Relaxed structures from a DFT study of Ga on Zr's site in ZrO2 (P21/c)

They can include metastable forms and reference structures, such as a clean host or a free molecule. Learned potentials proposed many of the starting structures, and made any amorphous part.

A periodic cell (GaO96Zr47, atomic moments summing to 0.9 μB), relaxed in r2SCAN:
144
Lattice="-4.2916 10.4506 -5.2504 -4.2916 -10.4506 -5.2504 -6.8758 0 10.5295" pbc="T T T"
Ga -7.601 0.119 -8.841
O -9.172 1.266 -8.069
O -8.753 -1.362 -7.741
O -6.919 -4.331 -7.064
O -6.903 0.853 -7.054
Zr -10.32 -0.217 -6.792
Zr -8.097 2.37 -6.387
Zr -8.118 -2.829 -6.346
O -6.376 -1.738 -6.056
O -6.375 3.482 -6.074
O -4.668 -9.027 -5.529
O -4.537 -3.947 -5.361
O -9.678 1.279 -5.392
O -4.526 1.279 -5.362
O -4.524 6.533 -5.363
O -9.201 -1.263 -5.124
O -7.354 -3.482 -4.417
O -7.354 1.736 -4.442
O -7.341 6.978 -4.423
Zr -5.589 -7.67 -4.158
Zr -10.777 -2.396 -4.141
Zr -5.621 -2.396 -4.136
Zr -5.628 2.834 -4.147
Zr -5.586 8.109 -4.137
Zr -8.526 -5.017 -3.713
Zr -3.403 -5.009 -3.727
Zr -8.541 0.223 -3.724
Zr -3.388 0.224 -3.72
Zr -8.538 5.458 -3.722
Zr -3.396 5.454 -3.722
O -6.804 -6.109 -3.432
O -11.961 -0.88 -3.421
O -6.808 -0.867 -3.439
O -6.815 4.351 -3.439
O -10.113 -3.882 -2.725
O -4.957 -3.886 -2.729
O -10.114 1.345 -2.739
O -4.978 1.349 -2.739
O -4.967 6.57 -2.735
O -4.487 -6.596 -2.51
O -9.63 -1.345 -2.498
O -4.481 -1.344 -2.501
O -9.64 3.883 -2.491
O -4.487 3.888 -2.509
O -7.786 -4.358 -1.789
O -2.632 -4.354 -1.803
O -12.931 0.877 -1.797
O -7.795 0.873 -1.798
O -2.661 0.876 -1.812
O -7.791 6.098 -1.797
Zr -6.051 -5.45 -1.52
Zr -11.2 -0.219 -1.509
Zr -6.057 -0.214 -1.513
Zr -6.06 5.014 -1.516
Zr -8.97 -2.835 -1.087
Zr -3.8 -2.822 -1.08
Zr -8.979 2.398 -1.085
Zr -3.827 2.403 -1.094
Zr -8.97 7.619 -1.085
O -7.245 -6.956 -0.799
O -12.385 -1.731 -0.787
O -7.239 -1.742 -0.806
O -2.057 -1.73 -0.809
O -7.251 3.491 -0.804
O -2.128 3.534 -0.807
O -7.235 8.714 -0.809
O -10.548 -3.955 -0.093
O -5.386 -3.949 -0.104
O -10.557 1.265 -0.096
O -5.406 1.275 -0.106
O -10.55 6.485 -0.092
O -5.39 6.495 -0.104
O -10.066 -6.49 0.13
O -4.91 -6.487 0.121
O -10.058 -1.267 0.135
O -4.91 -1.263 0.125
O -10.092 3.941 0.146
O -4.927 3.96 0.124
O -8.209 -8.716 0.823
O -8.219 -3.487 0.841
O -13.453 1.622 0.85
O -8.224 1.744 0.834
O -3.075 1.744 0.82
O -8.222 6.963 0.835
O -13.37 -3.47 0.853
Zr -6.479 -7.612 1.107
Zr -11.638 -2.381 1.132
Zr -6.483 -2.396 1.117
Zr -11.692 2.791 1.13
Zr -6.494 2.838 1.116
Zr -9.406 -5.01 1.548
Zr -9.4 0.22 1.541
Zr -4.253 0.226 1.533
Zr -9.419 5.442 1.545
O -7.681 -6.113 1.842
O -7.669 -0.87 1.824
O -2.53 -0.878 1.821
O -12.851 4.318 1.849
O -7.683 4.359 1.829
O -12.839 -0.89 1.859
O -10.974 -3.878 2.537
O -5.83 -3.883 2.529
O -10.979 1.337 2.534
O -5.825 1.346 2.522
O -10.987 6.571 2.538
O -10.511 -6.575 2.76
O -10.494 -1.344 2.763
O -5.346 -1.343 2.759
O -10.513 3.878 2.764
O -5.35 3.883 2.753
O -10.497 9.113 2.779
O -3.476 0.891 3.437
O -8.656 -4.367 3.477
O -8.651 0.876 3.464
O -8.661 6.121 3.473
Zr -6.919 -0.219 3.745
Zr -6.92 5.02 3.742
Zr -6.927 -5.462 3.761
Zr -12.072 -5.444 3.76
Zr -12.054 -0.217 3.765
Zr -12.065 5.018 3.76
Zr -9.874 -8.089 4.171
Zr -9.834 -2.834 4.177
Zr -9.835 2.401 4.17
Zr -4.676 2.394 4.156
Zr -9.836 7.656 4.187
O -8.133 -6.984 4.494
O -8.104 -1.744 4.458
O -8.106 3.496 4.452
O -6.249 1.271 5.138
O -10.925 -6.474 5.393
O -10.921 -1.269 5.4
O -5.778 -1.272 5.388
O -10.933 3.977 5.393
O -10.915 9.338 5.46
O -9.079 -3.496 6.1
O -9.08 1.75 6.093
Zr -7.353 -2.385 6.388
Zr -7.346 2.838 6.368
Zr -5.104 0.217 6.779
O -8.533 -0.866 7.086
O -8.54 4.359 7.082
O -6.667 1.334 7.738
Zr -7.769 -0.173 9.029

A periodic cell (GaO96Zr47, charge -3), relaxed in r2SCAN:
144
Lattice="-4.2916 10.4506 -5.2504 -4.2916 -10.4506 -5.2504 -6.8758 0 10.5295" pbc="T T T"
Ga -7.494 0.175 -8.951
O -8.889 -1.469 -7.702
O -6.925 -4.37 -7.064
O -6.899 0.877 -6.948
Zr -10.307 -0.222 -6.791
Zr -8.126 -2.848 -6.361
Zr -8.125 2.347 -6.357
O -6.372 -1.776 -6.08
O -6.376 3.489 -6.06
O -4.658 -9.064 -5.537
O -4.53 -3.958 -5.368
O -4.504 1.266 -5.352
O -4.538 6.435 -5.361
O -9.694 1.237 -5.283
O -9.193 -1.284 -5.103
O -7.358 -3.496 -4.411
O -7.38 1.759 -4.381
O -7.358 6.96 -4.425
Zr -5.626 -2.4 -4.157
Zr -5.629 2.815 -4.155
Zr -5.601 8.08 -4.156
Zr -5.557 -7.701 -4.134
Zr -10.767 -2.399 -4.141
Zr -8.509 -5.035 -3.717
Zr -3.384 -5.013 -3.731
Zr -8.551 0.212 -3.705
Zr -3.383 0.211 -3.725
Zr -8.53 5.44 -3.73
Zr -3.384 5.432 -3.738
O -6.784 -6.125 -3.435
O -11.937 -0.873 -3.428
O -6.806 -0.871 -3.448
O -6.804 4.348 -3.441
O -4.964 6.503 -2.757
O -10.1 -3.898 -2.733
O -4.964 -3.885 -2.743
O -10.124 1.34 -2.693
O -4.979 1.327 -2.743
O -5.144 -9.007 -2.581
O -4.412 -6.549 -2.522
O -9.632 -1.36 -2.486
O -4.491 -1.354 -2.517
O -9.62 3.87 -2.502
O -4.48 3.85 -2.516
O -7.778 -4.386 -1.789
O -2.626 -4.346 -1.807
O -12.934 0.849 -1.793
O -7.798 0.843 -1.773
O -2.658 0.858 -1.819
O -7.784 6.078 -1.794
Zr -6.03 -5.48 -1.536
Zr -11.214 -0.236 -1.491
Zr -6.052 -0.228 -1.521
Zr -6.041 4.995 -1.528
Zr -8.967 -2.855 -1.093
Zr -3.813 -2.834 -1.095
Zr -8.974 2.383 -1.077
Zr -3.799 2.382 -1.094
Zr -8.951 7.615 -1.084
O -7.227 -6.989 -0.811
O -12.375 -1.773 -0.809
O -7.231 -1.77 -0.827
O -2.183 -1.683 -0.799
O -7.228 3.46 -0.821
O -2.117 3.511 -0.81
O -7.253 8.701 -0.784
O -10.528 -3.984 -0.103
O -5.398 -3.973 -0.112
O -10.541 1.252 -0.084
O -5.396 1.259 -0.115
O -10.539 6.49 -0.094
O -5.395 6.477 -0.11
O -10.053 -6.508 0.133
O -4.912 -6.5 0.12
O -10.042 -1.285 0.129
O -4.932 -1.272 0.121
O -10.035 3.956 0.124
O -4.911 3.95 0.118
O -8.213 -8.701 0.839
O -8.219 -3.487 0.836
O -8.217 1.737 0.841
O -3.077 1.744 0.834
O -13.361 1.843 0.814
O -8.215 6.955 0.845
O -13.384 -3.473 0.856
Zr -6.471 -7.632 1.117
Zr -11.627 -2.397 1.133
Zr -6.482 -2.407 1.107
Zr -11.661 2.817 1.104
Zr -6.48 2.82 1.106
Zr -9.399 -5.023 1.546
Zr -4.24 0.21 1.531
Zr -9.411 0.203 1.555
Zr -9.405 5.432 1.555
O -7.649 -6.085 1.804
O -7.648 -0.866 1.803
O -2.538 -0.875 1.81
O -12.64 -0.848 1.844
O -7.656 4.35 1.809
O -12.782 4.404 1.812
O -10.973 -3.896 2.536
O -5.811 -3.889 2.515
O -10.952 1.346 2.55
O -5.833 1.339 2.508
O -10.969 6.581 2.536
O -5.34 -1.365 2.743
O -5.333 3.864 2.747
O -10.453 9.111 2.708
O -10.489 -6.579 2.758
O -10.387 -1.366 2.786
O -10.476 3.885 2.773
O -8.635 -4.356 3.458
O -3.544 0.818 3.477
O -8.628 0.863 3.466
O -8.649 6.06 3.473
Zr -6.899 -5.449 3.742
Zr -12.083 -0.222 3.747
Zr -6.901 -0.227 3.731
Zr -6.916 4.998 3.738
Zr -12.072 -5.467 3.762
Zr -12.067 4.985 3.754
Zr -9.834 -8.087 4.198
Zr -9.823 -2.838 4.173
Zr -9.827 2.385 4.173
Zr -4.664 2.374 4.153
Zr -9.859 7.636 4.177
O -8.069 -6.956 4.408
O -8.076 -1.751 4.449
O -8.079 3.461 4.445
O -6.24 1.258 5.132
O -11.011 9.055 5.239
O -10.912 -6.476 5.382
O -10.924 -1.276 5.397
O -5.758 -1.274 5.363
O -10.905 3.926 5.395
O -9.073 -3.472 6.097
O -9.057 1.724 6.093
Zr -7.333 -2.391 6.373
Zr -7.328 2.817 6.375
Zr -5.095 0.209 6.777
O -8.525 -0.881 7.084
O -8.52 4.338 7.076
O -6.653 1.323 7.728
Zr -7.752 -0.221 9.015

A periodic cell (GaO96Zr47, charge -2, atomic moments summing to 0.7 μB), relaxed in r2SCAN:
144
Lattice="-4.2916 10.4506 -5.2504 -4.2916 -10.4506 -5.2504 -6.8758 0 10.5295" pbc="T T T"
Ga -7.542 0.143 -8.853
O -9.193 1.291 -8.04
O -8.724 -1.347 -7.768
O -6.92 -4.346 -7.065
O -6.9 0.85 -7.049
Zr -10.302 -0.215 -6.806
Zr -8.109 -2.822 -6.357
Zr -8.101 2.356 -6.385
O -6.361 -1.753 -6.061
O -6.372 3.484 -6.073
O -4.653 -9.061 -5.509
O -4.532 -3.952 -5.367
O -9.69 1.269 -5.364
O -4.525 1.271 -5.367
O -4.526 6.51 -5.365
O -9.193 -1.268 -5.129
O -7.353 -3.482 -4.419
O -7.359 1.742 -4.43
O -7.343 6.983 -4.42
Zr -5.572 -7.673 -4.153
Zr -5.629 2.832 -4.158
Zr -10.774 -2.397 -4.15
Zr -5.621 -2.393 -4.144
Zr -5.571 8.109 -4.147
Zr -8.518 -5.019 -3.715
Zr -3.396 -5.007 -3.728
Zr -8.544 0.224 -3.727
Zr -3.383 0.223 -3.725
Zr -8.53 5.457 -3.729
Zr -3.387 5.452 -3.728
O -6.793 -6.112 -3.433
O -11.951 -0.875 -3.435
O -6.803 -0.865 -3.44
O -6.805 4.357 -3.442
O -10.112 -3.884 -2.732
O -4.958 -3.878 -2.733
O -10.121 1.343 -2.725
O -4.975 1.347 -2.742
O -4.958 6.572 -2.742
O -4.443 -6.579 -2.524
O -9.628 -1.352 -2.5
O -4.477 -1.343 -2.503
O -9.632 3.88 -2.493
O -4.482 3.884 -2.512
O -7.783 -4.364 -1.791
O -2.631 -4.351 -1.802
O -12.933 0.858 -1.807
O -7.794 0.868 -1.794
O -2.657 0.867 -1.811
O -7.786 6.09 -1.799
Zr -6.038 -5.463 -1.529
Zr -11.205 -0.225 -1.512
Zr -6.053 -0.217 -1.517
Zr -6.05 5.011 -1.52
Zr -8.971 -2.842 -1.09
Zr -3.795 -2.826 -1.084
Zr -8.979 2.395 -1.083
Zr -3.812 2.4 -1.096
Zr -8.961 7.618 -1.086
O -7.235 -6.969 -0.807
O -12.371 -1.755 -0.807
O -7.233 -1.749 -0.811
O -2.063 -1.728 -0.814
O -7.241 3.484 -0.81
O -2.113 3.518 -0.814
O -7.234 8.704 -0.812
O -10.544 -3.963 -0.097
O -5.385 -3.955 -0.109
O -10.549 1.258 -0.097
O -5.398 1.271 -0.111
O -10.549 6.484 -0.096
O -5.387 6.493 -0.111
O -10.064 -6.492 0.131
O -4.904 -6.49 0.119
O -10.05 -1.27 0.131
O -4.908 -1.263 0.121
O -10.083 3.938 0.14
O -4.913 3.958 0.119
O -8.213 -8.709 0.822
O -13.375 -3.472 0.847
O -8.216 -3.486 0.837
O -13.445 1.671 0.844
O -8.217 1.74 0.832
O -3.074 1.752 0.826
O -8.22 6.958 0.834
Zr -6.472 -7.619 1.104
Zr -11.641 -2.382 1.129
Zr -6.476 -2.4 1.112
Zr -11.715 2.783 1.123
Zr -6.484 2.837 1.113
Zr -9.402 -5.014 1.544
Zr -9.4 0.217 1.541
Zr -4.241 0.223 1.534
Zr -9.421 5.435 1.545
O -7.669 -6.105 1.832
O -12.788 -0.876 1.839
O -7.661 -0.871 1.816
O -2.514 -0.868 1.809
O -12.824 4.353 1.833
O -7.674 4.358 1.819
O -10.971 -3.882 2.533
O -5.824 -3.887 2.524
O -10.967 1.335 2.531
O -5.827 1.344 2.515
O -10.984 6.58 2.534
O -5.335 -1.35 2.749
O -5.343 3.877 2.749
O -10.501 -6.578 2.759
O -10.47 -1.35 2.766
O -10.5 3.873 2.761
O -10.487 9.111 2.763
O -3.485 0.872 3.444
O -8.65 -4.367 3.471
O -8.643 0.868 3.462
O -8.664 6.095 3.47
Zr -6.908 -0.223 3.738
Zr -6.919 5.014 3.736
Zr -12.071 -5.451 3.756
Zr -6.92 -5.466 3.757
Zr -12.059 -0.224 3.753
Zr -12.064 5.004 3.753
Zr -9.86 -8.103 4.186
Zr -9.829 -2.836 4.174
Zr -9.832 2.394 4.166
Zr -4.671 2.386 4.155
Zr -9.837 7.65 4.183
O -8.095 -1.746 4.448
O -8.096 3.481 4.444
O -8.119 -6.987 4.469
O -6.257 1.268 5.139
O -10.915 -6.476 5.381
O -10.914 -1.27 5.399
O -5.773 -1.273 5.381
O -10.919 3.965 5.391
O -10.9 9.284 5.419
O -9.077 -3.483 6.095
O -9.078 1.749 6.092
Zr -7.348 -2.385 6.378
Zr -7.339 2.833 6.369
Zr -5.099 0.219 6.776
O -8.526 -0.864 7.08
O -8.528 4.359 7.074
O -6.669 1.332 7.742
Zr -7.757 -0.183 9.025

A periodic cell (GaO48Zr23, charge +1), relaxed in HSE06:
72
Lattice="6.0144 -5.2253 -5.2696 6.0144 5.2253 -5.2696 3.4302 0 10.5104" pbc="T T T"
O 8.515 0.871 -7.078
Zr 10.259 -0.162 -6.809
Zr 7.369 2.403 -6.353
O 9.072 -1.786 -5.945
O 10.96 1.285 -5.38
O 6.265 -1.229 -5.171
O 11.45 -1.228 -5.135
O 6.202 4.038 -5.082
O 7.03 -3.827 -4.671
O 8.14 1.707 -4.474
Zr 9.853 2.843 -4.177
Zr 4.701 -2.366 -4.101
Zr 10.03 -2.286 -4.144
Zr 6.944 0.217 -3.759
Zr 12.135 0.282 -3.735
O 8.647 -0.981 -3.422
O 5.387 1.331 -2.76
O 10.563 1.358 -2.759
O 5.223 -3.903 -2.706
O 5.831 -1.346 -2.523
O 11.029 -1.307 -2.526
O 5.828 3.863 -2.484
O 7.677 -4.328 -1.98
O 7.729 0.895 -1.869
O 12.935 0.96 -1.868
O 2.555 0.938 -1.83
Zr 4.248 -0.212 -1.526
Zr 9.42 -0.224 -1.544
Zr 6.491 -2.869 -1.175
Zr 6.536 2.355 -1.114
O 3.065 -1.721 -0.798
O 8.209 -1.711 -0.824
O 8.209 3.528 -0.807
O 4.914 1.303 -0.12
O 10.101 1.28 -0.146
O 10.543 -1.258 0.091
O 5.39 -1.248 0.11
O 7.308 -3.542 0.704
O 7.271 1.701 0.764
O 12.445 1.706 0.774
Zr 8.963 -2.375 1.042
Zr 8.985 2.828 1.08
Zr 6.07 0.208 1.515
Zr 11.224 0.244 1.5
O 2.65 -0.9 1.816
O 7.758 -0.919 1.84
Ga 0.931 -0.16 1.782
O 12.884 -0.955 1.887
O 7.787 4.303 1.859
O 9.681 -3.861 2.439
O 4.491 1.385 2.473
O 9.657 1.355 2.479
O 10.097 -1.301 2.695
O 4.953 -1.313 2.755
O 10.12 3.887 2.758
O 6.827 0.913 3.402
Zr 3.386 -0.208 3.713
Zr 8.528 -0.195 3.728
Zr 8.553 4.946 3.706
Zr 10.82 -2.729 3.976
Zr 5.663 -2.81 4.167
Zr 5.641 2.387 4.157
O 7.35 -1.679 4.499
O 7.342 3.522 4.475
O 9.252 -3.798 5.044
O 4.075 1.272 5.094
O 9.22 1.31 5.12
O 4.531 -1.271 5.389
O 6.401 1.705 6.028
Zr 8.111 2.841 6.357
Zr 5.209 0.222 6.766
O 6.915 -0.894 7.115

A periodic cell (GaO48Zr23, charge -1), relaxed in HSE06:
72
Lattice="6.0144 -5.2253 -5.2696 6.0144 5.2253 -5.2696 3.4302 0 10.5104" pbc="T T T"
O 8.554 0.912 -7.104
Zr 10.281 -0.236 -6.815
Zr 7.332 -2.872 -6.37
Zr 7.359 2.415 -6.368
O 9.048 -1.733 -6.05
O 10.946 1.264 -5.436
O 11.371 -1.286 -5.138
O 6.237 -1.22 -5.146
O 6.256 4.118 -5.071
O 8.023 -3.565 -4.471
O 8.112 1.725 -4.474
Zr 9.749 -2.439 -4.178
Zr 9.818 2.859 -4.168
Zr 12.06 0.208 -3.759
Zr 6.916 0.233 -3.744
O 8.619 -0.903 -3.431
O 5.428 -3.965 -2.841
O 5.358 1.333 -2.768
O 10.489 1.341 -2.788
O 5.818 -1.379 -2.517
O 10.953 -1.347 -2.517
O 5.817 3.851 -2.482
O 2.547 0.886 -1.855
O 12.804 0.887 -1.865
O 7.707 -4.359 -1.829
O 7.679 0.882 -1.836
Zr 4.253 -0.236 -1.547
Zr 9.4 -0.223 -1.542
Zr 14.568 -0.168 -1.532
Zr 6.51 -2.876 -1.149
Zr 6.485 2.391 -1.102
O 3.059 -1.722 -0.798
O 8.217 -1.736 -0.816
O 8.207 3.492 -0.792
O 4.917 1.258 -0.136
O 10.073 1.27 -0.14
O 5.387 -1.272 0.113
O 10.54 -1.263 0.111
O 7.251 -3.509 0.783
O 7.25 1.722 0.798
O 12.403 1.717 0.776
Zr 8.968 -2.394 1.08
Zr 8.96 2.849 1.102
Zr 6.055 0.219 1.511
Zr 11.207 0.228 1.519
Ga 1.015 0.152 1.652
O 2.623 -0.905 1.848
O 7.774 -0.891 1.819
O 12.903 -0.906 1.836
O 7.768 4.341 1.825
O 9.675 -3.896 2.433
O 4.494 1.334 2.49
O 9.648 1.347 2.492
O 4.958 -1.344 2.749
O 10.088 -1.346 2.74
O 10.102 3.887 2.756
O 6.829 0.909 3.406
Zr 3.389 -0.225 3.728
Zr 8.533 -0.216 3.724
Zr 5.652 2.405 4.149
Zr 5.634 -2.832 4.154
O 7.306 -1.677 4.454
O 7.375 3.525 4.46
O 9.076 -3.789 4.938
O 4.091 1.277 5.108
O 9.219 1.325 5.114
O 4.516 -1.268 5.387
O 6.423 1.736 6.036
Zr 8.158 -2.448 6.327
Zr 8.151 2.895 6.354
Zr 5.244 0.226 6.76
O 6.93 -0.912 7.078

A periodic cell (GaO48Zr23, charge -2, net moment 1 μB), relaxed in HSE06:
72
Lattice="6.0144 -5.2253 -5.2696 6.0144 5.2253 -5.2696 3.4302 0 10.5104" pbc="T T T"
O 8.518 0.886 -7.086
Zr 10.295 -0.217 -6.833
Zr 7.342 -2.862 -6.359
Zr 7.344 2.426 -6.359
O 9.053 -1.738 -6.068
O 10.932 1.265 -5.385
O 6.249 -1.236 -5.154
O 11.391 -1.277 -5.141
O 6.253 4.033 -5.144
O 8.048 -3.527 -4.473
O 8.098 1.757 -4.456
Zr 9.763 -2.421 -4.195
Zr 9.835 2.848 -4.174
Zr 6.914 0.23 -3.752
Zr 12.055 0.217 -3.756
O 8.644 -0.867 -3.449
O 5.378 -3.909 -2.782
O 5.372 1.346 -2.775
O 10.488 1.352 -2.763
O 5.863 -1.339 -2.531
O 10.959 -1.337 -2.514
O 5.845 3.884 -2.522
O 12.812 0.889 -1.858
O 7.715 -4.34 -1.821
O 2.542 0.872 -1.846
O 7.675 0.889 -1.83
Zr 4.259 -0.238 -1.55
Zr 9.392 -0.215 -1.542
Zr 14.582 -0.177 -1.539
Zr 6.487 -2.874 -1.143
Zr 6.47 2.416 -1.121
O 3.075 -1.742 -0.818
O 8.214 -1.724 -0.82
O 8.219 3.499 -0.813
O 4.914 1.266 -0.14
O 10.073 1.276 -0.133
O 5.391 -1.262 0.109
O 10.539 -1.256 0.111
O 7.247 -3.495 0.791
O 7.243 1.743 0.794
O 12.395 1.742 0.789
Zr 8.969 -2.388 1.073
Zr 8.965 2.856 1.087
Zr 6.058 0.231 1.504
Zr 11.21 0.236 1.532
Ga 1.048 0.159 1.65
O 2.68 -0.878 1.831
O 7.779 -0.876 1.807
O 12.919 -0.872 1.803
O 7.775 4.35 1.815
O 9.674 -3.887 2.434
O 4.503 1.345 2.487
O 9.626 1.363 2.489
O 4.985 -1.341 2.748
O 10.087 -1.342 2.73
O 10.119 3.897 2.724
O 6.829 0.906 3.409
Zr 3.399 -0.212 3.717
Zr 8.542 -0.218 3.723
Zr 5.651 2.413 4.149
Zr 5.64 -2.828 4.158
O 7.322 -1.687 4.446
O 7.351 3.533 4.448
O 9.091 -3.826 4.97
O 4.088 1.287 5.111
O 9.21 1.289 5.117
O 4.525 -1.259 5.376
O 6.415 1.75 6.042
Zr 8.17 -2.448 6.343
Zr 8.16 2.897 6.348
Zr 5.247 0.229 6.762
O 6.95 -0.89 7.066

A periodic cell (GaO48Zr23, charge -3), relaxed in HSE06:
72
Lattice="6.0144 -5.2253 -5.2696 6.0144 5.2253 -5.2696 3.4302 0 10.5104" pbc="T T T"
O 8.479 0.836 -7.084
Zr 10.293 -0.197 -6.83
Zr 7.374 -2.845 -6.351
Zr 7.332 2.413 -6.383
O 9.073 -1.671 -6.101
O 10.954 1.236 -5.32
O 6.267 -1.266 -5.147
O 11.432 -1.265 -5.13
O 8.15 -3.358 -4.522
O 8.088 1.776 -4.454
Zr 4.749 -2.462 -4.153
Zr 9.816 -2.371 -4.21
Zr 9.853 2.836 -4.17
Zr 6.922 0.22 -3.762
Zr 12.061 0.227 -3.729
O 8.677 -0.825 -3.451
O 5.361 1.282 -2.794
O 10.488 1.365 -2.739
O 5.118 -3.717 -2.561
O 5.895 -1.321 -2.531
O 10.96 -1.315 -2.506
O 5.638 3.717 -2.43
O 2.559 0.878 -1.856
O 7.681 0.893 -1.834
O 12.812 0.886 -1.849
O 7.732 -4.303 -1.69
Zr 4.269 -0.249 -1.566
Zr 14.582 -0.206 -1.561
Zr 9.391 -0.211 -1.535
Zr 6.479 -2.865 -1.112
Zr 6.467 2.381 -1.115
O 3.067 -1.736 -0.818
O 8.214 -1.708 -0.808
O 8.208 3.486 -0.823
O 4.927 1.258 -0.147
O 10.072 1.282 -0.131
O 5.394 -1.264 0.098
O 10.526 -1.252 0.119
O 7.235 -3.458 0.849
O 7.248 1.734 0.809
O 12.392 1.746 0.792
Zr 8.978 -2.393 1.083
Zr 8.97 2.849 1.069
Ga 1.076 0.181 1.539
Zr 6.059 0.218 1.528
Zr 11.214 0.234 1.523
O 7.8 -0.862 1.803
O 12.918 -0.853 1.768
O 7.785 4.349 1.81
O 2.839 -0.878 1.868
O 9.693 -3.904 2.418
O 4.518 1.363 2.489
O 9.621 1.368 2.482
O 10.091 -1.35 2.733
O 10.153 3.896 2.655
O 5.097 -1.347 2.754
O 6.841 0.913 3.414
Zr 3.381 -0.207 3.714
Zr 8.542 -0.234 3.728
Zr 5.635 2.41 4.142
Zr 5.651 -2.82 4.153
O 7.326 -1.677 4.459
O 7.235 3.586 4.452
O 9.072 -3.803 4.908
O 9.216 1.217 5.115
O 4.1 1.293 5.124
O 9.551 3.788 5.135
O 4.519 -1.256 5.347
O 6.427 1.727 6.032
Zr 8.125 2.872 6.328
Zr 5.241 0.216 6.75
O 6.957 -0.907 7.063

A periodic cell (GaO48Zr23, net moment 1 μB), relaxed in HSE06:
72
Lattice="6.0144 -5.2253 -5.2696 6.0144 5.2253 -5.2696 3.4302 0 10.5104" pbc="T T T"
O 8.548 0.916 -7.113
Zr 10.246 -0.228 -6.809
Zr 7.355 2.414 -6.365
O 9.052 -1.735 -6.014
O 10.948 1.27 -5.448
O 6.263 -1.241 -5.157
O 11.402 -1.267 -5.137
O 6.232 4.102 -5.053
O 8.039 -3.68 -4.456
O 8.12 1.703 -4.477
Zr 9.905 -2.36 -4.163
Zr 9.817 2.852 -4.177
Zr 6.917 0.22 -3.75
Zr 12.095 0.248 -3.756
O 8.601 -0.985 -3.428
O 5.425 -3.98 -2.861
O 5.364 1.322 -2.765
O 10.496 1.341 -2.794
O 5.809 -1.385 -2.528
O 10.979 -1.331 -2.533
O 5.809 3.84 -2.471
O 7.697 -4.355 -1.855
O 7.695 0.874 -1.856
O 12.823 0.916 -1.871
O 2.524 0.897 -1.787
Zr 4.247 -0.236 -1.542
Zr 9.41 -0.222 -1.546
Zr 14.571 -0.163 -1.52
Zr 6.503 -2.866 -1.16
Zr 6.51 2.367 -1.109
O 3.053 -1.727 -0.795
O 8.212 -1.723 -0.821
O 8.208 3.499 -0.801
O 4.905 1.276 -0.128
O 10.073 1.277 -0.147
O 5.381 -1.262 0.105
O 10.541 -1.255 0.093
O 7.26 -3.498 0.761
O 7.246 1.723 0.789
O 12.411 1.716 0.763
Zr 8.965 -2.381 1.055
Zr 8.956 2.855 1.104
Zr 6.055 0.214 1.511
Zr 11.208 0.242 1.503
O 2.61 -0.909 1.843
O 7.768 -0.888 1.82
O 12.894 -0.917 1.849
Ga 0.916 -0.01 1.756
O 7.777 4.352 1.831
O 9.679 -3.876 2.418
O 4.501 1.358 2.487
O 9.649 1.355 2.485
O 4.946 -1.334 2.745
O 10.086 -1.327 2.715
O 10.101 3.897 2.769
O 6.828 0.916 3.403
Zr 3.39 -0.214 3.727
Zr 8.52 -0.201 3.718
Zr 10.727 -2.812 4.058
Zr 5.629 -2.82 4.151
Zr 5.654 2.403 4.156
O 7.305 -1.66 4.463
O 7.369 3.53 4.469
O 9.11 -3.762 4.921
O 4.087 1.281 5.101
O 9.216 1.312 5.118
O 4.513 -1.264 5.394
O 6.406 1.728 6.047
Zr 8.149 -2.444 6.319
Zr 8.124 2.872 6.355
Zr 5.23 0.212 6.767
O 6.921 -0.902 7.092

A periodic cell (GaO48Zr23, charge +1), relaxed in DD-RSH-CAM:
72
Lattice="6.0144 -5.2253 -5.2696 6.0144 5.2253 -5.2696 3.4302 0 10.5104" pbc="T T T"
O 8.535 0.893 -7.104
Zr 10.258 -0.161 -6.808
Zr 7.376 2.399 -6.357
O 9.063 -1.775 -5.929
O 10.975 1.292 -5.395
O 6.248 -1.228 -5.157
O 11.44 -1.221 -5.122
O 6.177 4.04 -5.062
O 7.041 -3.849 -4.705
O 8.154 1.685 -4.5
Zr 9.841 2.85 -4.174
Zr 4.695 -2.367 -4.103
Zr 10.035 -2.277 -4.138
Zr 6.95 0.218 -3.763
Zr 12.141 0.288 -3.737
O 8.645 -0.983 -3.407
O 5.405 1.328 -2.771
O 10.58 1.363 -2.77
O 5.25 -3.923 -2.725
O 5.816 -1.354 -2.513
O 11.015 -1.306 -2.516
O 5.814 3.865 -2.469
O 7.683 -4.32 -1.994
O 7.742 0.91 -1.888
O 2.574 0.957 -1.854
O 12.946 0.975 -1.887
Zr 4.247 -0.213 -1.525
Zr 9.416 -0.224 -1.542
Zr 6.498 -2.873 -1.177
Zr 6.544 2.353 -1.116
O 3.051 -1.701 -0.777
O 8.197 -1.695 -0.807
O 8.197 3.541 -0.781
O 10.116 1.28 -0.157
O 4.931 1.31 -0.13
O 10.528 -1.26 0.102
O 5.37 -1.242 0.122
O 7.323 -3.558 0.686
O 7.287 1.682 0.745
O 12.459 1.689 0.752
Zr 8.959 -2.373 1.045
Zr 8.982 2.829 1.086
Zr 6.074 0.211 1.513
Zr 11.229 0.244 1.497
O 2.616 -0.931 1.847
Ga 0.908 -0.15 1.789
O 12.873 -0.972 1.907
O 7.748 -0.936 1.86
O 7.775 4.288 1.881
O 9.704 -3.857 2.425
O 4.506 1.386 2.46
O 9.675 1.354 2.468
O 10.088 -1.298 2.71
O 4.936 -1.308 2.764
O 10.103 3.889 2.775
O 6.841 0.93 3.381
Zr 3.375 -0.213 3.713
Zr 8.523 -0.197 3.731
Zr 8.542 4.942 3.715
Zr 10.828 -2.732 3.97
Zr 5.666 -2.81 4.164
Zr 5.644 2.382 4.155
O 7.335 -1.661 4.517
O 7.324 3.537 4.496
O 9.256 -3.794 5.032
O 4.088 1.271 5.081
O 9.235 1.312 5.108
O 4.517 -1.275 5.403
O 6.416 1.683 6.005
Zr 8.105 2.84 6.361
Zr 5.214 0.221 6.763
O 6.903 -0.914 7.136
